Relaxed structures: Pt4PdS8

One point defect at a time was put into Pt4PdS8: S vacancy (3-fold site); Pt vacancy (site 2 of 2); Pd interstitial. The perfect cell has 26 atoms. Its lattice was held, and the atoms relaxed.

Pt4PdS8 (R-3m), relaxed in r2SCAN (VASP):
{"group": "R-3m", "cell": {"a": 7.092, "c": 17.588}, "sites": [["Pd", "3a", 0, 0, 0], ["Pt", "3b", 0, 0, 0.5], ["Pt", "9d", 0, 0.5, 0.5], ["S", "6c", 0, 0, 0.2375], ["S", "18h", 0.0118, 0.5059, 0.7609]]}

Pt4PdS8 (R-3m), relaxed in PBEsol (Quantum ESPRESSO):
{"group": "R-3m", "cell": {"a": 7.065, "c": 17.258}, "sites": [["Pd", "3a", 0, 0, 0], ["Pt", "3b", 0, 0, 0.5], ["Pt", "9d", 0, 0.5, 0.5], ["S", "6c", 0, 0, 0.2379], ["S", "18h", 0.0126, 0.5063, 0.7605]]}

A neutral S vacancy (3-fold site) in Pt4PdS8 (R-3m), 26-atom cell, relaxed in r2SCAN (VASP):
{"group": "R3m", "cell": {"a": 7.092, "c": 35.176}, "sites": [["Pd", "3a", 0, 0, 0], ["Pd", "3a", 0, 0, 0.5001], ["Pt", "3a", 0, 0, 0.2501], ["Pt", "3a", 0, 0, 0.7497], ["Pt", "9b", 0.0001, 0.5001, 0.2503], ["Pt", "9b", 0.1667, 0.3334, 0.0823], ["S", "3a", 0, 0, 0.3809], ["S", "3a", 0, 0, 0.619], ["S", "3a", 0, 0, 0.8815], ["S", "9b", 0.0107, 0.5054, 0.1192], ["S", "9b", 0.0114, 0.5057, 0.6198], ["S", "9b", 0.173, 0.346, 0.2139], ["S", "9b", 0.1742, 0.3485, 0.7144]]}

A neutral S vacancy (3-fold site) in Pt4PdS8 (R-3m), 26-atom cell, relaxed in PBEsol (Quantum ESPRESSO):
{"group": "R3m", "cell": {"a": 7.065, "c": 34.517}, "sites": [["Pd", "3a", 0, 0, 0.5], ["Pd", "3a", 0, 0, 0], ["Pt", "3a", 0, 0, 0.2505], ["Pt", "3a", 0, 0, 0.7501], ["Pt", "9b", 0.1668, 0.3336, 0.083], ["Pt", "9b", 0.1669, 0.3339, 0.5844], ["S", "3a", 0, 0, 0.1186], ["S", "3a", 0, 0, 0.3807], ["S", "3a", 0, 0, 0.6188], ["S", "9b", 0.0138, 0.5069, 0.1195], ["S", "9b", 0.0157, 0.5079, 0.6192], ["S", "9b", 0.1724, 0.3448, 0.214], ["S", "9b", 0.1725, 0.345, 0.7133]]}

A neutral Pt vacancy (site 2 of 2) in Pt4PdS8 (R-3m), 26-atom cell, relaxed in r2SCAN (VASP):
{"group": "C2/m", "cell": {"a": 12.283, "b": 7.092, "c": 12.419, "beta": 109.25}, "sites": [["Pd", "4i", 0.1009, 0, 0.1347], ["Pt", "2b", 0, 0.5, 0], ["Pt", "2c", 0, 0, 0.5], ["Pt", "2d", 0, 0.5, 0.5], ["Pt", "4e", 0.25, 0.25, 0], ["Pt", "4f", 0.25, 0.25, 0.5], ["S", "4i", 0.1151, 0, 0.9471], ["S", "4i", 0.1299, 0.5, 0.8932], ["S", "4i", 0.1312, 0.5, 0.3946], ["S", "4i", 0.1324, 0, 0.3915], ["S", "8j", 0.1184, 0.2499, 0.6055], ["S", "8j", 0.1468, 0.3107, 0.1311]]}

A neutral Pt vacancy (site 2 of 2) in Pt4PdS8 (R-3m), 26-atom cell, relaxed in PBEsol (Quantum ESPRESSO):
{"group": "C2/m", "cell": {"a": 12.237, "b": 7.065, "c": 12.207, "beta": 109.52}, "sites": [["Pd", "4i", 0.1018, 0.5, 0.6543], ["Pt", "2a", 0, 0, 0], ["Pt", "2b", 0, 0.5, 0], ["Pt", "2c", 0, 0, 0.5], ["Pt", "4e", 0.25, 0.25, 0], ["Pt", "4f", 0.25, 0.25, 0.5], ["S", "4i", 0.1134, 0.5, 0.4597], ["S", "4i", 0.1298, 0, 0.393], ["S", "4i", 0.1313, 0, 0.894], ["S", "4i", 0.1328, 0.5, 0.8858], ["S", "8j", 0.1187, 0.2507, 0.1057], ["S", "8j", 0.1495, 0.186, 0.6348]]}

A neutral Pd interstitial in Pt4PdS8 (R-3m), 26-atom cell, relaxed in r2SCAN (VASP):
27
Lattice="-7.0915 0 0 -3.5458 6.1415 0 3.5458 2.0472 -11.7252" pbc="T T T"
Pd -3.546 2.047 -11.72
Pd -3.546 6.141 -10.957
S -3.546 3.928 -10.18
S -5.462 7.248 -10.18
S -1.629 7.248 -10.18
S 0 4.094 -10.002
Pt -5.315 3.068 -8.782
Pt -1.777 3.068 -8.782
Pt -7.092 6.146 -8.782
S -3.546 2.047 -7.558
S 0 2.198 -7.384
S -5.449 5.043 -7.384
S -1.642 5.043 -7.384
Pt -3.546 6.141 -6.619
Pd -7.092 4.094 -5.848
S -3.546 6.141 -4.271
S -5.388 3.111 -4.221
S -1.703 3.111 -4.221
S -7.092 6.061 -4.221
Pt -3.546 2.047 -2.933
Pt 0 2.046 -2.948
Pt -5.318 5.119 -2.948
Pt -1.774 5.119 -2.948
S -5.4 0.977 -1.664
S -1.692 0.977 -1.664
S -3.546 4.188 -1.664
S -7.092 4.094 -1.637

A neutral Pd interstitial in Pt4PdS8 (R-3m), 26-atom cell, relaxed in PBEsol (Quantum ESPRESSO):
27
Lattice="-7.065 0 0 -3.5325 6.1184 0 3.5325 2.0395 -11.5056" pbc="T T T"
Pd -3.532 6.118 -10.749
S -3.532 3.912 -9.996
S -5.443 7.222 -9.996
S -1.622 7.222 -9.996
S 0 4.079 -9.827
Pt -5.295 3.057 -8.619
Pt -1.77 3.057 -8.619
Pt -7.065 6.123 -8.619
S -3.532 2.039 -7.407
S 0 2.193 -7.244
S -5.432 5.022 -7.244
S -1.633 5.022 -7.244
Pt -3.532 6.118 -6.504
Pd -7.065 4.079 -5.731
S -3.532 6.118 -4.181
S -5.367 3.099 -4.147
S -1.698 3.099 -4.147
S -7.065 6.039 -4.147
Pt -3.532 2.039 -2.875
Pt 0 2.038 -2.89
Pt -5.298 5.099 -2.89
Pt -1.767 5.099 -2.89
S -5.38 0.973 -1.624
S -1.685 0.973 -1.624
S -7.065 4.079 -1.608
S -3.532 4.172 -1.624
Pd -3.532 6.118 -0.006
